Crystal record: In3GaTe2S2 (Pm)

In3GaTe2S2 was derived from In3GaSe2S2 (Pm; itself made from InS by substitution) by replacing Se by Te.

How was it computed?
Structure relaxed by PBEsol in the program VASP. Also run on that structure: the hybrid HSE06 (VASP), r2SCAN (GPAW) and MS0 (VASP).

Computing times, on virtual CPUs of a shared Intel Xeon server
Method | k-points | One run
PBEsol (VASP) | 6×6×2 | not given
r2SCAN (GPAW) | 6×6×2 | 5.5 min on 2 CPUs
MS0 (VASP) | 6×6×2 | not given
HSE06 (VASP) | 3×4×1 | not given
MN12-SX (VASP) | 3×4×1 | not given
One run is the wall time to compute the 8-atom cell from scratch, at fixed geometry with those k-points, plus any analysis of its bands, orbitals and charges, which differs between methods.

Spin-orbit coupling is left out of the properties listed below, though the crystal holds Te. The formation energy's elemental references include the S8 molecule. MS0 is the first meta-GGA “made simple”. MS0 typically makes a semiconductor's gap 0.6 eV too narrow.

What does the calculation predict?
Property | PBEsol | HSE06 | r2SCAN | MS0
Band gap (eV) | 0.76 | 1.44 | 1.13 | 1.05
Formation energy (eV/atom) | −0.353 | n/a | n/a | n/a
Volume per atom (Å³) | 26.60 | n/a | n/a | n/a
Harmonic-mean electron mass (m_e) | 0.211 | n/a | 0.229 | 0.231
Harmonic-mean hole mass (m_e) | 0.60 | n/a | 0.65 | 0.70

In PBEsol the gap is indirect; the valence edge is mainly Te p and S p. The machine-learned potential PET-OMat-S has no result, as it relaxes the crystal to another structure.

Where are the atoms?
The crystal is monoclinic, Pm (No. 6), with a = 4.737 Å, b = 4.130 Å, c = 10.876 Å, β = 90.3°. Its sites are S 1b (0.458, 1/2, 0.1499), 1a (0.039, 0, 0.6656); Ga 1a (0.920, 0, 0.8737); Te 1b (0.560, 1/2, 0.8607), 1a (0.970, 0, 0.3519); In 1b (0.355, 1/2, 0.6188), 1b (0.558, 1/2, 0.3783), 1a (0.140, 0, 0.1012).